Computed properties of Ga2Al3P2As3 (Cm)

The starting structure is that of AlAs (F-43m), with 2/5 of the As replaced by P and 2/5 of the Al replaced by Ga in one ordered arrangement.

VASP relaxed the cell in PBE, with PBE PAW potentials (Al, P, Ga_d, As), a 450 eV cutoff, Gaussian smearing of 0.02 eV. A copy was also relaxed with the machine-learned potential PET-OMat-S.

Computing times, on virtual CPUs of a shared server
Method | k-points | One run
PBE (VASP) | 6×5×6 | not given
r2SCAN+D3(BJ) (GPAW) | 6×5×6 | 9.1 min on 4 CPUs
PET-OMat-S | n/a | under 1 s on 1 CPU
One run is the wall time to compute the 10-atom cell from scratch, at fixed geometry with those k-points, plus any analysis of its bands, orbitals and charges, which differs between methods.

The formation energy's elemental references include orthorhombic P.

The crystal is monoclinic (Cm). Its primitive cell in POSCAR format:
Ga2Al3P2As3
1.0
0 3.9936 0
-1.5334 0 5.4242
8.8352 -1.9968 5.4293
Al P Ga As
3 2 2 3
Direct
0.6002 0.3891 0.2005
0.1963 0.8105 0.3925
0.4 0.5894 0.7999
0.0986 0.153 0.1973
0.9015 0.3508 0.803
0.9999 0.0073 0.9998
0.8037 0.2029 0.6074
0.5001 0.7478 0.0001
0.6998 0.5508 0.3995
0.3 0.9483 0.5999

At 0 K, PBE finds no imaginary vibration at the zone centre.

Property | Method and value
Formation energy (eV/atom) | PBE gives −0.470, PET-OMat-S gives −0.465
Bulk modulus (GPa) | PBE gives 71, PET-OMat-S gives 70
Shear modulus (GPa) | PBE gives 43, PET-OMat-S gives 42